Crystal record: Mg3Y3Pt2Al (P-62m)

The starting structure is a calculated one from the Open Quantum Materials Database.

The geometry is from r2SCAN (our DFT code, 500 eV cutoff) under symmetry constraints. Single-point runs followed with the hybrid HSE06 (our DFT code) and the hybrid HISS+SOC (our DFT code). Values from PBEsol (our DFT code) follow a separate relaxation.

Computing times, on virtual CPUs of a shared AMD EPYC server
Method | k-points | One run
r2SCAN (our DFT code) | 5×5×7 | 46 s on 1 CPU
r2SCAN (VASP) | 5×5×7 | not given
PBEsol (our DFT code) | 5×5×7 | 22 s on 1 CPU
mBEEF (VASP) | 5×5×7 | not given
r2SCAN+SOC (our DFT code) | 5×5×7 | 82 s on 1 CPU
HSE06 (our DFT code) | 5×5×7 | 59 s on 6 CPUs
HISS+SOC (our DFT code) | 5×5×7 | 2.8 min on 16 CPUs
One run is the wall time to compute the 9-atom cell from scratch, at fixed geometry with those k-points, plus any analysis of its bands, orbitals and charges, which differs between methods.

HSE06 tends to make a metal's bands too wide and its moments too large, so a GGA is often nearer to measurement. HISS+SOC tends to make a metal's bands too wide and its moments too large, so a GGA is often nearer to measurement. HISS is a doubly range-separated hybrid on PBE, with exact exchange only at middle range. The density of states is a broadened average over interpolated bands, and can be 20% or more from the value at the Fermi level itself.

The crystal is hexagonal (P-62m). Its primitive cell in extended XYZ format, in Å:
9
Lattice="7.4834 0 0 -3.7417 6.4808 0 0 0 4.0807" pbc="T T T"
Mg 5.59 0 2.04
Mg 0.947 1.64 2.04
Mg -2.795 4.841 2.04
Al 0 0 0
Y 3.149 0 0
Y 2.167 3.754 0
Y -1.574 2.727 0
Pt 0 4.321 2.04
Pt 3.742 2.16 2.04

Formation energy (eV/atom): r2SCAN gives −0.750, PBEsol gives −0.672
Volume per atom (Å³): r2SCAN gives 21.99, PBEsol gives 21.46
Bulk modulus (GPa): PBEsol gives 79
Density of states at E_F (states/eV per atom): r2SCAN gives 0.67, HSE06 gives 0.58, PBEsol gives 0.71, HISS+SOC gives 0.55
Shear modulus (GPa): PBEsol gives 30
Debye temperature from elasticity (K): PBEsol gives 257
Highest phonon at Γ (cm⁻¹): PBEsol gives 332

It has no band gap in r2SCAN. It has none in HSE06 or HISS+SOC either.

At 0 K, PBEsol finds no imaginary vibration at the zone centre.